Relaxed structures: GeSi12C3

In GeSi12C3, one C atom in 6 (site 1 of 3) was replaced by B, N or Al. All runs used one cell of 32 atoms, in which the atoms and the lattice relaxed.

GeSi12C3 (Cm), relaxed in PBEsol:
{"group": "Cm", "cell": {"a": 24.083, "b": 3.484, "c": 6.254, "beta": 104.13}, "sites": [["C", "2a", 0.1059, 0.5, 0.2826], ["C", "2a", 0.2712, 0.5, 0.4196], ["C", "2a", 0.3879, 0.5, 0.2321], ["Ge", "2a", 0.1152, 0, 0.7738], ["Si", "2a", 0.0157, 0, 0.6641], ["Si", "2a", 0.022, 0.5, 0.1978], ["Si", "2a", 0.1377, 0.5, 0.0297], ["Si", "2a", 0.1388, 0, 0.4244], ["Si", "2a", 0.2363, 0.5, 0.1106], ["Si", "2a", 0.2432, 0, 0.5206], ["Si", "2a", 0.2645, 0, 0.9211], ["Si", "2a", 0.3542, 0.5, 0.4886], ["Si", "2a", 0.3631, 0, 0.0733], ["Si", "2a", 0.3872, 0, 0.7302], ["Si", "2a", 0.4714, 0.5, 0.3032], ["Si", "2a", 0.485, 0, 0.8282]]}

GeSi12C3 (started in Cm), relaxed in r2SCAN:
32
Lattice="0 7.039 -0.0001 1.5348 -3.5194 -6.0442 -12.0993 -1.7598 -0.0384" pbc="T T T"
Si -7.265 -3.52 -5.928
Si -7.265 0 -5.928
Si -1.866 -1.76 -5.629
Si -1.866 1.76 -5.629
Si -5.006 -3.52 -5.412
Si -5.006 0 -5.412
Si -10.337 -3.52 -4.888
Si -10.337 0 -4.888
C -1.511 0 -4.653
C -1.511 3.519 -4.654
C -8.422 -3.52 -4.383
C -8.422 0 -4.383
Si 0.405 0 -4.201
Si 0.405 3.519 -4.201
Si -7.873 -1.76 -3.484
C -4.652 0 -3.526
Si -7.873 1.76 -3.484
C -4.652 3.519 -3.526
Si -2.745 0 -3.101
Si -2.745 3.52 -3.101
Si -5.495 -1.76 -2.895
Si -5.495 1.76 -2.895
Si -11.235 -1.759 -2.041
Si -11.235 1.761 -2.041
Si -2.306 1.76 -1.665
Si -2.306 5.279 -1.665
Ge -9.011 -1.76 -1.389
Ge -9.011 1.76 -1.389
Si -0.108 1.761 -1.045
Si -0.108 5.28 -1.045
Si -5.554 1.76 -0.466
Si -5.554 5.279 -0.466

B substituting for C (site 1 of 3) in GeSi12C3 (Cm), 1 in 6, relaxed in PBEsol:
32
Lattice="-0.0002 6.9388 -0.0004 1.5512 -3.4691 -6.0861 -12.1369 -1.7343 -0.0156" pbc="T T T"
Si -7.277 -3.47 -5.901
Si -7.29 0.002 -5.94
Si -1.884 1.733 -5.656
Si -1.877 -1.731 -5.643
Si -5.023 -3.468 -5.432
Si -5.029 -0.001 -5.419
Si -10.428 -3.47 -4.895
Si -10.342 0.001 -4.908
C -1.533 0.013 -4.665
C -1.549 3.458 -4.663
C -8.437 0.001 -4.395
B -8.482 -3.471 -4.332
Si 0.363 0.012 -4.232
Si 0.353 3.457 -4.239
Si -7.861 -1.693 -3.508
C -4.633 -0.004 -3.542
Si -7.856 1.693 -3.507
C -4.663 3.474 -3.546
Si -2.746 -0.002 -3.119
Si -2.772 3.472 -3.119
Si -5.502 -1.718 -2.921
Si -5.495 1.719 -2.918
Si -11.212 -1.707 -2.057
Si -11.203 1.709 -2.068
Si -2.329 1.737 -1.65
Si -2.285 5.202 -1.638
Ge -8.969 -1.696 -1.411
Ge -8.964 1.696 -1.409
Si -0.064 5.199 -1.061
Si -0.136 1.742 -1.04
Si -5.568 1.739 -0.484
Si -5.575 5.2 -0.49

B substituting for C (site 1 of 3) in GeSi12C3 (Cm), 1 in 6, relaxed in r2SCAN:
32
Lattice="0 6.9893 -0.0002 1.5523 -3.4944 -6.0831 -12.1863 -1.7473 -0.0259" pbc="T T T"
Si -7.313 0.001 -5.959
Si -7.294 -3.494 -5.94
Si -1.876 -1.743 -5.664
Si -1.883 1.745 -5.671
Si -5.039 -3.493 -5.441
Si -5.046 0 -5.428
Si -10.467 -3.496 -4.911
Si -10.389 0.002 -4.912
C -1.527 0.013 -4.667
C -1.54 3.485 -4.667
B -8.5 -3.495 -4.365
C -8.466 0.002 -4.41
Si 0.381 0.007 -4.221
Si 0.372 3.49 -4.223
Si -7.908 -1.709 -3.499
C -4.662 -0.003 -3.542
Si -7.906 1.711 -3.498
C -4.689 3.499 -3.547
Si -2.763 0 -3.12
Si -2.785 3.496 -3.121
Si -5.544 -1.73 -2.904
Si -5.539 1.731 -2.902
Si -11.278 1.725 -2.052
Si -11.281 -1.734 -2.048
Si -2.329 1.75 -1.671
Si -2.296 5.241 -1.659
Ge -9.042 -1.715 -1.418
Ge -9.04 1.717 -1.418
Si -0.086 5.236 -1.054
Si -0.142 1.745 -1.047
Si -5.581 1.751 -0.465
Si -5.585 5.239 -0.47

Al substituting for C (site 1 of 3) in GeSi12C3 (Cm), 1 in 6, relaxed in PBEsol:
32
Lattice="0.0019 7.0048 -0.001 1.5173 -3.5012 -6.036 -12.1485 -1.7545 -0.0845" pbc="T T T"
Si -1.94 1.766 -5.685
Si -1.897 -1.764 -5.644
Si -5.016 -0.003 -5.463
Si -5.191 -3.497 -5.385
Si -7.583 -3.503 -5.311
Si -10.609 -3.516 -5.095
Si -10.359 0.008 -4.993
C -1.581 0.045 -4.705
C -1.594 3.462 -4.681
C -8.422 0.001 -4.582
Si 0.314 0.03 -4.31
Si 0.299 3.476 -4.279
Si -7.713 -1.574 -3.697
Si -7.7 1.571 -3.694
C -4.611 -0.006 -3.579
C -4.687 3.507 -3.526
Si -2.737 0.007 -3.151
Al -9.202 3.495 -3.113
Si -2.793 3.5 -3.14
Si -5.459 -1.702 -2.922
Si -5.443 1.699 -2.912
Si -11.132 -1.762 -2.218
Si -11.12 1.75 -2.197
Si -2.313 1.756 -1.697
Si -2.259 5.253 -1.697
Ge -8.867 -1.419 -1.424
Ge -8.851 1.408 -1.42
Si -0.072 1.748 -1.22
Si -0.017 5.253 -1.123
Si -5.589 1.692 -0.497
Si -5.627 5.312 -0.519
Si -8.78 3.499 -0.101
